Relaxed structures: In5Ga3TeSe7

One point defect at a time was put into In5Ga3TeSe7: Te-on-Ga antisite (site 2 of 3); Se vacancy (site 7 of 7). The perfect cell has 48 atoms. Its lattice was held, and the atoms relaxed.

In5Ga3TeSe7 (P3m1), relaxed in r2SCAN+D3(BJ):
{"group": "P3m1", "cell": {"a": 3.954, "c": 33.578}, "sites": [["Ga", "1a", 0, 0, 0.0813], ["Ga", "1a", 0, 0, 0.154], ["Ga", "1c", "2/3", "1/3", 0.9211], ["In", "1a", 0, 0, 0.588], ["In", "1a", 0, 0, 0.6708], ["In", "1c", "2/3", "1/3", 0.3332], ["In", "1c", "2/3", "1/3", 0.4157], ["In", "1c", "2/3", "1/3", 0.8431], ["Se", "1a", 0, 0, 0.4545], ["Se", "1a", 0, 0, 0.8045], ["Se", "1a", 0, 0, 0.9531], ["Se", "1c", "2/3", "1/3", 0.0497], ["Se", "1c", "2/3", "1/3", 0.1857], ["Se", "1c", "2/3", "1/3", 0.5492], ["Se", "1c", "2/3", "1/3", 0.7096], ["Te", "1a", 0, 0, 0.2863]]}

In5Ga3TeSe7 (P3m1), relaxed in rVV10:
{"group": "P3m1", "cell": {"a": 4.048, "c": 33.431}, "sites": [["Ga", "1a", 0, 0, 0.0803], ["Ga", "1a", 0, 0, 0.1548], ["Ga", "1c", "2/3", "1/3", 0.9219], ["In", "1a", 0, 0, 0.5871], ["In", "1a", 0, 0, 0.6719], ["In", "1c", "2/3", "1/3", 0.3324], ["In", "1c", "2/3", "1/3", 0.4169], ["In", "1c", "2/3", "1/3", 0.842], ["Se", "1a", 0, 0, 0.4564], ["Se", "1a", 0, 0, 0.8026], ["Se", "1a", 0, 0, 0.9547], ["Se", "1c", "2/3", "1/3", 0.0479], ["Se", "1c", "2/3", "1/3", 0.1874], ["Se", "1c", "2/3", "1/3", 0.5476], ["Se", "1c", "2/3", "1/3", 0.7114], ["Te", "1a", 0, 0, 0.2847]]}

A neutral Te-on-Ga antisite (site 2 of 3) in In5Ga3TeSe7 (P3m1), 48-atom cell, relaxed in r2SCAN+D3(BJ):
48
Lattice="0 6.8488 0 -5.9313 3.4244 0 0 0 33.5781" pbc="T T T"
Se -5.928 10.27 1.54
Se -1.979 3.416 1.583
Se -3.947 6.84 1.583
Ga -3.959 4.554 2.644
Ga -5.928 7.991 2.633
Ga -1.967 7.979 2.644
In -5.928 7.998 5.25
In -3.962 4.556 5.258
In -1.963 7.981 5.258
Se -1.972 3.422 6.543
Se -3.953 6.847 6.543
Se -5.928 10.267 6.572
Se -1.975 1.14 9.735
Se -3.951 4.564 9.735
Se -5.928 7.987 9.736
In -5.928 3.423 11.034
In -1.974 3.422 11.036
In -3.951 6.847 11.036
In -5.928 3.423 13.816
In -1.974 3.422 13.818
In -3.951 6.847 13.818
Se -1.974 1.139 15.12
Se -3.952 4.564 15.12
Se -5.928 7.989 15.12
Se -5.928 3.423 18.312
Se -1.975 3.421 18.297
Se -3.951 6.846 18.297
In -3.946 4.566 19.603
In -5.928 7.982 19.6
In -1.98 7.991 19.603
In -3.945 4.567 22.372
In -5.928 7.981 22.369
In -1.98 7.991 22.372
Te -5.928 10.27 23.93
Te -1.972 3.423 23.952
Te -3.953 6.847 23.952
Se -3.98 4.532 27.302
Se -1.946 7.956 27.302
Se -5.928 8.074 27.338
Ga -1.959 3.409 28.338
Ga -3.967 6.833 28.338
Ga -5.928 3.487 28.451
Ga -1.894 3.352 30.727
Ga -4.032 6.777 30.727
Te -5.928 3.789 31.185
Se -3.452 4.74 31.91
Se -2.474 8.165 31.91
Se -5.928 7.403 32

A neutral Te-on-Ga antisite (site 2 of 3) in In5Ga3TeSe7 (P3m1), 48-atom cell, relaxed in rVV10:
48
Lattice="0 7.0106 0 -6.0714 3.5053 0 0 0 33.4312" pbc="T T T"
Se -6.069 3.504 1.482
Se -2.022 3.497 1.522
Se -4.044 7.003 1.522
Ga -4.051 4.664 2.611
Ga -6.069 8.181 2.602
Ga -2.015 8.169 2.611
In -4.054 4.665 5.277
In -6.069 8.189 5.27
In -2.011 8.171 5.277
Se -2.019 3.504 6.582
Se -4.047 7.009 6.582
Se -6.069 10.512 6.61
Se -2.022 1.17 9.636
Se -4.044 4.675 9.636
Se -6.069 8.179 9.636
In -6.069 3.506 10.956
In -2.021 3.506 10.959
In -4.045 7.012 10.959
In -6.069 3.506 13.788
In -2.021 3.506 13.79
In -4.045 7.012 13.79
Se -2.02 1.169 15.112
Se -4.046 4.674 15.112
Se -6.069 8.181 15.112
Se -6.069 3.506 18.167
Se -2.022 3.503 18.152
Se -4.043 7.008 18.152
In -2.027 1.17 19.482
In -4.039 4.675 19.482
In -6.069 8.171 19.476
In -4.039 4.673 22.303
In -6.069 8.169 22.296
In -2.027 8.178 22.303
Te -2.017 3.502 23.9
Te -4.048 7.007 23.9
Te -6.069 10.509 23.877
Se -4.07 4.617 27.106
Se -1.995 8.123 27.106
Se -6.069 8.22 27.148
Ga -2.014 3.46 28.18
Ga -4.052 6.965 28.18
Ga -6.069 3.531 28.285
Ga -1.957 3.435 30.625
Ga -4.108 6.94 30.625
Te -6.069 3.904 31.071
Se -3.546 4.855 31.863
Se -6.069 7.68 31.863
Se -2.52 8.361 31.863

A neutral Se vacancy (site 7 of 7) in In5Ga3TeSe7 (P3m1), 48-atom cell, relaxed in r2SCAN+D3(BJ):
47
Lattice="0 6.8488 0 -5.9313 3.4244 0 0 0 33.5781" pbc="T T T"
Se -5.923 3.435 1.545
Se -1.988 3.438 1.556
Se -3.952 6.841 1.556
Ga -1.977 1.146 2.62
Ga -3.956 4.57 2.647
Ga -0.001 4.572 2.62
In -1.975 1.146 5.238
In 0 4.573 5.238
In -3.959 4.568 5.26
Se -1.972 3.427 6.538
Se -0.008 6.85 6.546
Se -3.955 6.86 6.538
Se -3.967 4.564 9.738
Se -0.013 4.564 9.739
Se -1.99 7.988 9.739
In -1.99 3.423 11.042
In -3.967 6.846 11.042
In -0.013 6.847 11.042
In -1.992 3.421 13.825
In -3.969 6.845 13.825
In -0.015 6.846 13.825
Se -3.969 4.563 15.126
Se -0.015 4.563 15.125
Se -1.992 7.987 15.125
Se -2.007 3.412 18.325
Se -3.984 6.837 18.325
Se -0.03 6.837 18.318
In -3.987 4.552 19.627
In -0.03 4.557 19.626
In -2.005 7.977 19.626
In -3.992 4.549 22.398
In -0.033 4.557 22.396
In -2.006 7.974 22.396
Te -2.01 3.41 23.963
Te -3.988 6.835 23.963
Te -0.034 6.835 23.977
Se -4.008 4.54 27.369
Se -0.053 4.523 27.369
Se -2.045 7.974 27.369
Ga -2.055 3.419 28.338
Ga -4.002 6.792 28.338
Ga -0.109 6.791 28.659
Ga -1.7 3.246 30.756
Ga -3.974 7.186 30.756
Ga -5.372 3.752 31.133
Se -2.046 1.189 31.978
Se -5.929 7.915 31.978

A neutral Se vacancy (site 7 of 7) in In5Ga3TeSe7 (P3m1), 48-atom cell, relaxed in rVV10:
47
Lattice="0 7.0106 0 -6.0714 3.5053 0 0 0 33.4312" pbc="T T T"
Se -6.055 3.521 1.475
Se -2.033 3.527 1.491
Se -4.038 7 1.491
Ga -2.023 1.178 2.579
Ga -4.041 4.683 2.613
Ga -6.068 8.184 2.579
In -2.014 1.176 5.251
In -4.051 4.678 5.277
In -6.065 8.193 5.251
Se -0.004 0.003 6.584
Se -2.012 3.511 6.57
Se -4.042 7.026 6.57
Se -4.059 4.672 9.635
Se -0.012 4.672 9.637
Se -2.036 8.178 9.637
In -2.036 3.504 10.963
In -4.06 7.009 10.963
In -0.012 7.009 10.962
In -2.039 3.503 13.796
In -4.062 7.007 13.796
In -0.014 7.008 13.797
Se -4.062 4.671 15.118
Se -0.015 4.67 15.116
Se -2.039 8.176 15.116
Se -2.055 3.494 18.181
Se -4.078 6.998 18.181
Se -0.03 6.999 18.165
In -4.084 4.658 19.503
In -0.03 4.669 19.501
In -2.048 8.164 19.501
In -4.092 4.654 22.326
In -0.034 4.672 22.323
In -2.047 8.159 22.323
Te -2.057 3.49 23.904
Te -4.082 6.998 23.904
Te -0.035 6.996 23.939
Se -0.041 4.638 27.166
Se -4.094 4.652 27.167
Se -2.08 8.17 27.166
Ga -2.089 3.506 28.094
Ga -4.084 6.962 28.094
Ga -0.082 6.969 28.655
Ga -1.72 3.307 30.567
Ga -4.072 7.381 30.567
Ga -5.587 3.791 31.392
Se -2.193 1.274 31.903
Se -6.069 7.988 31.903
